Crystal record: Rb2TlScCl6 (P4/mmm)

This crystal was built from Cs2TlInCl6 (P4/mmm; itself made from CsPbI3 by substitution) by replacing In by Sc, then replacing Cs by Rb.

Method
Structure relaxed by r2SCAN in the program VASP. Relaxed separately: PBEsol (VASP) and the machine-learned potential PET-OMAD-S.

Computing times, on virtual CPUs of a shared Intel Xeon server
Method | k-points | One run
r2SCAN (VASP) | 6×6×3 | not given
r2SCAN (GPAW) | 6×6×3 | 12 min on 8 CPUs
PBEsol (VASP) | 6×6×3 | not given
rSCAN (VASP) | 6×6×3 | not given
HSE06 (VASP) | 4×4×2 | not given
PET-OMAD-S | n/a | under 1 s on 1 CPU
One run is the wall time to compute the 10-atom cell from scratch, at fixed geometry with those k-points, plus any analysis of its bands, orbitals and charges, which differs between methods.

A machine-learned potential finds that this structure, once disturbed, distorts and gains at least 119 meV per atom. The density of states is a broadened average over interpolated bands, and can be 20% or more from the value at the Fermi level itself.

Structure
The crystal is tetragonal (P4/mmm). Its primitive cell in POSCAR format:
Rb2TlScCl6
1.0
5.4893 0 0
0 5.4893 0
0 0 11.0294
Cl Sc Rb Tl
6 1 2 1
Direct
0 0.5 0
0.5 0 0
0 0 0.2167
0 0.5 0.5
0.5 0 0.5
0 0 0.7833
0 0 0
0.5 0.5 0.2981
0.5 0.5 0.7019
0 0 0.5

Properties
Property | r2SCAN | PBEsol | PET-OMAD-S
Formation energy (eV/atom) | −1.943 | −1.719 | −1.721
Volume per atom (Å³) | 33.23 | 32.12 | 31.90
Density of states at E_F (states/eV per atom) | 0.16 | 0.15 | n/a

It has no band gap in r2SCAN, and the states at the Fermi level are mainly Sc d.

Stability
At 0 K, PET-OMAD-S finds it unstable, with imaginary vibration at the zone centre (down to 140i cm⁻¹).